Relaxed structures: CdHg4Te5

Films of CdHg4Te5 with (100) faces were cut to different thicknesses. Each has the bulk's composition, and bare surfaces. Indices refer to the conventional cell of the ordered crystal (I-4m2). On the cubic axes of the simpler crystal in which Cd and Hg aren't told apart, (100) is of the type {110}. The in-plane lattice was held at the bulk's, and all atoms relaxed.

The (100) surface of CdHg4Te5 (I-4m2), 4.7 Å film, relaxed in PBE (VASP):
20
Lattice="4.7179 0 0 0 33.0433 0 0 0 15.3587" pbc="T T F"
Te 0 1.41 6.217
Te 0 21.208 6.238
Te 0 8.015 6.28
Te 0 14.673 6.251
Te 0 27.88 6.257
Cd 2.359 0.246 7.265
Hg 2.359 6.818 7.314
Hg 2.359 13.485 7.291
Hg 2.359 20.023 7.291
Hg 2.359 26.676 7.283
Hg 0 23.34 8.045
Hg 0 3.501 8.068
Hg 0 10.155 8.076
Cd 0 16.768 8.093
Hg 0 30.007 8.067
Te 2.359 4.686 9.121
Te 2.359 11.358 9.102
Te 2.359 17.932 9.142
Te 2.359 24.537 9.078
Te 2.359 31.195 9.108

The (100) surface of CdHg4Te5 (I-4m2), 7.1 Å film, relaxed in PBE (VASP):
30
Lattice="4.7179 0 0 0 33.0433 0 0 0 17.7174" pbc="T T F"
Te 0 1.635 6.303
Te 0 8.236 6.322
Te 0 14.878 6.34
Te 0 21.488 6.32
Te 0 28.106 6.322
Cd 2.359 0.264 6.99
Hg 2.359 6.854 7.015
Hg 2.359 13.503 7.041
Hg 2.359 20.108 7.009
Hg 2.359 26.726 7.015
Hg 0 2.942 8.859
Te 2.359 4.703 8.859
Hg 0 9.566 8.859
Te 2.359 11.328 8.859
Cd 0 16.242 8.859
Te 2.359 17.957 8.859
Hg 0 22.814 8.859
Te 2.359 24.575 8.859
Hg 0 29.432 8.859
Te 2.359 31.19 8.859
Cd 2.359 0.264 10.727
Hg 2.359 6.854 10.703
Hg 2.359 13.503 10.676
Hg 2.359 20.108 10.708
Hg 2.359 26.726 10.703
Te 0 1.635 11.414
Te 0 8.236 11.395
Te 0 14.878 11.377
Te 0 21.488 11.398
Te 0 28.106 11.396

The (100) surface of CdHg4Te5 (I-4m2), 9.4 Å film, relaxed in PBE (VASP):
40
Lattice="4.7179 0 0 0 33.0433 0 0 0 20.0761" pbc="T T F"
Te 0 1.572 6.242
Te 0 8.169 6.245
Te 0 21.378 6.246
Te 0 14.829 6.26
Te 0 28.019 6.277
Hg 2.359 13.551 7.136
Hg 2.359 20.091 7.147
Cd 2.359 0.318 7.151
Hg 2.359 6.885 7.155
Hg 2.359 26.723 7.169
Hg 0 3.234 8.528
Hg 0 9.85 8.504
Hg 0 23.065 8.504
Cd 0 16.415 8.608
Hg 0 29.646 8.579
Te 2.359 4.813 9.04
Te 2.359 11.436 8.998
Te 2.359 18.013 9.032
Te 2.359 24.639 9.042
Te 2.359 31.264 9.02
Te 0 1.492 11.045
Te 0 8.118 11.034
Te 0 21.335 11.036
Te 0 14.743 11.056
Te 0 27.958 11.078
Hg 2.359 13.124 11.497
Hg 2.359 19.756 11.548
Cd 2.359 32.937 11.468
Hg 2.359 6.544 11.572
Hg 2.359 26.372 11.572
Hg 0 3.57 12.929
Hg 0 10.202 12.907
Cd 0 16.839 12.925
Hg 0 23.407 12.922
Hg 0 30.072 12.94
Te 2.359 4.856 13.83
Te 2.359 11.497 13.799
Te 2.359 18.093 13.834
Te 2.359 24.691 13.831
Te 2.359 31.351 13.816
